Relaxed structures: WMoO6

One point defect at a time was put into WMoO6: O vacancy (next to 1 Mo); Mo vacancy; Mo-on-W antisite. The perfect cell has 32 atoms. Its lattice was held, and the atoms relaxed.

WMoO6 (P4/n), relaxed in r2SCAN (VASP):
{"group": "P4/n", "origin": 2, "cell": {"a": 5.195, "c": 8.049}, "sites": [["Mo", "2c", 0.25, 0.25, 0.7101], ["O", "2c", 0.25, 0.25, 0.4967], ["O", "2c", 0.25, 0.25, 0.9955], ["O", "8g", 0.0489, 0.5499, 0.2516], ["W", "2c", 0.25, 0.25, 0.2116]]}

A neutral Mo vacancy in WMoO6 (P4/n), 32-atom cell, spin-polarized, relaxed in r2SCAN (VASP):
{"group": "I4", "cell": {"a": 7.347, "c": 16.099}, "sites": [["Mo", "2a", 0, 0, 0.1076], ["Mo", "4b", 0, 0.5, 0.3961], ["O", "2a", 0, 0, 0.0018], ["O", "2a", 0, 0, 0.2472], ["O", "2a", 0, 0, 0.4963], ["O", "2a", 0, 0, 0.7479], ["O", "4b", 0, 0.5, 0.0025], ["O", "4b", 0, 0.5, 0.2543], ["O", "8c", 0.0471, 0.7491, 0.1256], ["O", "8c", 0.0478, 0.2515, 0.8765], ["O", "8c", 0.0499, 0.2485, 0.3785], ["O", "8c", 0.0641, 0.7455, 0.6158], ["W", "2a", 0, 0, 0.3563], ["W", "2a", 0, 0, 0.8539], ["W", "4b", 0, 0.5, 0.146]]}

A neutral Mo vacancy in WMoO6 (P4/n), 32-atom cell, spin-polarized, relaxed in PBE (GPAW):
{"group": "I4", "cell": {"a": 7.432, "c": 16.435}, "sites": [["Mo", "2a", 0, 0, 0.1074], ["Mo", "4b", 0, 0.5, 0.3962], ["O", "2a", 0, 0, 0.0039], ["O", "2a", 0, 0, 0.2492], ["O", "2a", 0, 0, 0.4893], ["O", "2a", 0, 0, 0.7519], ["O", "4b", 0, 0.5, 0], ["O", "4b", 0, 0.5, 0.2532], ["O", "8c", 0.0317, 0.7504, 0.1264], ["O", "8c", 0.0344, 0.2513, 0.8772], ["O", "8c", 0.0358, 0.2496, 0.3772], ["O", "8c", 0.0469, 0.7416, 0.6163], ["W", "2a", 0, 0, 0.3562], ["W", "2a", 0, 0, 0.8552], ["W", "4b", 0, 0.5, 0.1471]]}

A neutral Mo-on-W antisite in WMoO6 (P4/n), 32-atom cell, relaxed in r2SCAN (VASP):
{"group": "I4", "cell": {"a": 7.347, "c": 16.099}, "sites": [["Mo", "2a", 0, 0, 0.1044], ["Mo", "2a", 0, 0, 0.3551], ["Mo", "2a", 0, 0, 0.6054], ["Mo", "4b", 0, 0.5, 0.3948], ["O", "2a", 0, 0, 0.2489], ["O", "2a", 0, 0, 0.4992], ["O", "2a", 0, 0, 0.7477], ["O", "2a", 0, 0, 0.9978], ["O", "4b", 0, 0.5, 0.0016], ["O", "4b", 0, 0.5, 0.2523], ["O", "8c", 0.0489, 0.2499, 0.3755], ["O", "8c", 0.0497, 0.7501, 0.6244], ["O", "8c", 0.0498, 0.751, 0.1244], ["O", "8c", 0.0498, 0.2504, 0.8757], ["W", "2a", 0, 0, 0.8557], ["W", "4b", 0, 0.5, 0.1443]]}

A neutral Mo-on-W antisite in WMoO6 (P4/n), 32-atom cell, relaxed in PBE (GPAW):
{"group": "I4", "cell": {"a": 7.432, "c": 16.435}, "sites": [["Mo", "2a", 0, 0, 0.1038], ["Mo", "2a", 0, 0, 0.3548], ["Mo", "2a", 0, 0, 0.6051], ["Mo", "4b", 0, 0.5, 0.3953], ["O", "2a", 0, 0, 0.2512], ["O", "2a", 0, 0, 0.5015], ["O", "2a", 0, 0, 0.7499], ["O", "2a", 0, 0, 0.9999], ["O", "4b", 0, 0.5, 0.2501], ["O", "4b", 0, 0.5, 0.4994], ["O", "8c", 0.035, 0.2499, 0.3755], ["O", "8c", 0.0357, 0.2503, 0.8757], ["O", "8c", 0.0361, 0.7509, 0.1243], ["O", "8c", 0.0361, 0.75, 0.6244], ["W", "2a", 0, 0, 0.8551], ["W", "4b", 0, 0.5, 0.1448]]}
